Relaxed structures: CdZnSi2O6

One point defect at a time was put into CdZnSi2O6: Cd-on-Zn antisite; Si vacancy (site 2 of 2); Si interstitial. The perfect cell has 40 atoms. Its lattice was held, and the atoms relaxed.

A neutral Cd-on-Zn antisite in CdZnSi2O6 (R3), 40-atom cell, relaxed in PBEsol:
{"group": "R3", "cell": {"a": 9.664, "c": 14.492}, "sites": [["Cd", "3a", 0, 0, 0.3622], ["Cd", "3a", 0, 0, 0.6329], ["Cd", "9b", 0.0052, 0.5011, 0.6329], ["O", "9b", 0.0018, 0.7001, 0.5711], ["O", "9b", 0.0043, 0.2021, 0.568], ["O", "9b", 0.0199, 0.851, 0.095], ["O", "9b", 0.0221, 0.3538, 0.0963], ["O", "9b", 0.027, 0.1622, 0.2306], ["O", "9b", 0.1402, 0.6704, 0.099], ["O", "9b", 0.1619, 0.1458, 0.7644], ["O", "9b", 0.1705, 0.0375, 0.9017], ["Si", "3a", 0, 0, 0.1571], ["Si", "3a", 0, 0, 0.838], ["Si", "9b", 0.1649, 0.8309, 0.4967], ["Si", "9b", 0.1664, 0.8328, 0.1716], ["Zn", "9b", 0.0018, 0.5001, 0.376]]}

A neutral Si vacancy (site 2 of 2) in CdZnSi2O6 (R3), 40-atom cell, spin-polarized, relaxed in PBEsol:
{"group": "R3", "cell": {"a": 9.664, "c": 14.492}, "sites": [["Cd", "3a", 0, 0, 0.6354], ["Cd", "9b", 0.1663, 0.8297, 0.9635], ["O", "9b", 0.0009, 0.3143, 0.4309], ["O", "9b", 0.003, 0.1986, 0.5674], ["O", "9b", 0.0065, 0.7043, 0.5652], ["O", "9b", 0.0392, 0.8386, 0.0893], ["O", "9b", 0.0443, 0.1799, 0.2417], ["O", "9b", 0.1568, 0.6667, 0.0961], ["O", "9b", 0.1631, 0.1456, 0.7635], ["O", "9b", 0.1702, 0.0334, 0.9011], ["Si", "3a", 0, 0, 0.8391], ["Si", "9b", 0.1658, 0.3334, 0.4954], ["Si", "9b", 0.1672, 0.8303, 0.1701], ["Zn", "3a", 0, 0, 0.3499], ["Zn", "9b", 0.1692, 0.3408, 0.7202]]}

A neutral Si interstitial in CdZnSi2O6 (R3), 40-atom cell, relaxed in PBEsol:
41
Lattice="2.7898 -4.8307 4.832 -2.7898 4.8307 4.832 -5.5795 -4.8307 0" pbc="T T T"
O -4.357 -2.929 0.932
O -0.023 -1.647 1.621
O -2.657 -1.231 1.836
Zn -4.207 -5.336 2.318
Si -1.346 -2.476 2.418
Si -4.164 -2.154 2.401
Cd -1.425 0.576 2.467
O -2.821 -3.293 2.795
O -5.22 -3.388 3.286
O -0.225 -3.467 3.434
O -3.225 1.476 3.39
O -1.58 -5.991 3.872
O -1.23 -1.472 3.876
O -4.368 -1.378 3.963
O -4.233 -6.074 4.239
O -6.991 -1.795 4.203
Cd -2.819 -4.192 4.656
Zn -0.009 -5.377 4.841
Si -5.557 -2.558 4.807
Si 0.01 -2.377 4.792
Zn -2.743 -0.651 4.786
Si -2.821 -7.005 4.904
Cd -5.623 0.553 4.928
Si -2.788 2.255 4.896
O -1.457 1.093 5.205
O 1.414 -3.223 5.413
O -1.1 -3.581 5.72
O -4.431 -3.391 5.824
O -3.928 1.361 5.798
O -2.67 -5.944 6.33
O -5.483 -1.488 6.303
O -0.354 -1.525 6.257
O -2.784 -1.388 6.571
Zn -4.373 -5.243 6.769
Si -1.471 -2.606 7.064
Cd -1.388 0.49 7.206
Si -4.218 -2.231 7.277
O -2.861 -3.202 7.832
O -5.438 -3.118 8.301
Si -4.968 -4.993 8.877
O -0.943 -1.087 9.057
